Mn7CrCo4Ge4 (P-43m)

Mn7CrCo4Ge4 was modelled from Fe2CoGe (F-43m) by replacing Fe by Cr, then replacing 87.5% of the Cr by Mn in an ordered pattern.

How was it computed?
PBEsol: plane-wave DFT (VASP), gave the structure

Computing times, on virtual CPUs of a shared Intel Xeon server
Method | k-points | One run
PBEsol (VASP) | 5×5×5 | not given
MS-PBEl (VASP) | 5×5×5 | not given
PBEsol+DMFT (w2dynamics) | 8×8×8 | 16 min on 16 CPUs
One run is the wall time to compute the 16-atom cell from scratch, at fixed geometry with those k-points, plus any analysis of its bands, orbitals and charges, which differs between methods. DMFT's k-points and times are for primitive cells, which can have fewer atoms, and one run covers its bands and all the iterations of its loop.

Where are the atoms?
Cubic, P-43m (No. 215), with a = 5.661 Å
Mn 3d (0, 0, 1/2), 4e (0.252, 0.252, 0.252)
Cr 1b (1/2, 1/2, 1/2)
Co 3c (0, 1/2, 1/2), 1a (0, 0, 0)
Ge 4e (0.247, 0.247, 0.753)

What does the calculation predict?
Method
PBEsol

The spins were started parallel, and another order may lie lower. Dynamical mean-field theory (PBEsol+DMFT in w2dynamics; U = 7.3 eV and J = 0.88 eV on Co d; U = 4.5 eV and J = 0.7 eV on Cr d; U = 6 eV and J = 0.76 eV on Mn d) describes the paramagnet at 600 K. Such results depend on U and J. The paramagnet is a bad metal, in which d electrons of Mn scatter too strongly to form quasiparticles, so it has no mass enhancement. It has unscreened d moments of up to 2.7 μB.

What is known of its stability?
Its PBEsol energy of mixing from Cr2CoGe and Mn2CoGe in the F-43m structure is −17 meV/atom.